Hexagonal KHg3NiF9 from first principles

The starting structure is that of KBe3ZnF9 (P-6c2), with Zn replaced by Ni, and Be replaced by Hg.

Method
VASP relaxed the atoms and the lattice in PBE+U, with PBE PAW potentials (F, K_sv, Ni_pv, Hg), a 520 eV cutoff, Gaussian smearing of 0.05 eV, U = 6.2 eV on Ni d and 4×4×2 k-points along the computed cell's own vectors. r2SCAN was run once at that geometry, with no U, from the same starting spins. The spins are collinear and spin–orbit coupling is left out, so no moment has an orbital part. An atom's moment is the part within a sphere round it, so the atoms' moments needn't add up to the cell's. In a test, such moments on V to Ni lay typically 0.2 to 0.4 μB from measured ordered moments. In a test, a search of spin orders like the one below ended with antiparallel spins for three in four known antiferromagnets, and with parallel ones for seven in eight ferromagnets.

Computing times, on virtual CPUs of a shared server
Method | k-points | Work | Runs | Total CPU time
PBE+U (VASP) | 4×4×2 | 1 cell of 28 atoms, relaxed | 3 | 3.1 h
r2SCAN (VASP) | 4×4×2 | 1 cell of 28 atoms, fixed geometry | 1 | 2.8 h
A total includes any relaxation, mostly from another method's geometry, and further runs for band edges, spin states, other properties or references, whose cells and meshes can differ.

The atoms moved far, or the cell changed much in shape, as it relaxed. So its bonds may not be those of the starting structure. The PBE+U formation energy is against the pure elements, each relaxed by the same method but with no U on Ni. It includes the fitted corrections of Wang et al. (2021) that the Materials Project uses: −0.462 eV for each F and −2.541 eV for each Ni. In a test on known compounds, such values lay typically 0.05 eV per atom from measured enthalpies, and over 0.18 in one case of ten. It doesn't show whether the crystal is stable against other compounds.

Structure
The crystal is hexagonal, P-6c2 (No. 188), with a = 6.922 Å, c = 13.039 Å. These and the sites are of the conventional cell, and the computed one has 28 atoms.

Element | Site | Position | Spin moment in PBE+U (μB) | Spin moment in r2SCAN (μB)
F | 12l | 0.0800, 0.4268, 0.0856 | 0.02 | 0.03
F | 6k | 0.3473, 0.2857, 1/4 | 0.00 | 0.00
K | 2e | 2/3, 1/3, 0 | 0.00 | 0.00
Ni | 2c | 1/3, 2/3, 0 | 1.84 | 1.76
Hg | 6k | 0.0612, 0.3781, 1/4 | 0.00 | 0.00

Results
Net spin moment of the 28-atom cell: PBE+U gives 4.00 μB, r2SCAN gives 4.00 μB
Formation energy: PBE+U gives −1.984 eV/atom
Volume: PBE+U gives 19.32 Å³ per atom

In PBE+U the state given has parallel spins, and a gap at the computed k-points. Its spins started with sizes of 3 μB on Ni. The crystal was first relaxed from a start with parallel spins, and one other pattern of signs was then tried at that geometry. The first state is the one given. The other had antiparallel spins that cancel, and lay within 1 meV per atom of Ni of it, above or below. So small a difference leaves the true order open. The relaxation kept the symmetry of the atoms and their starting spins. Any distortions of under 0.02 Å were then averaged out.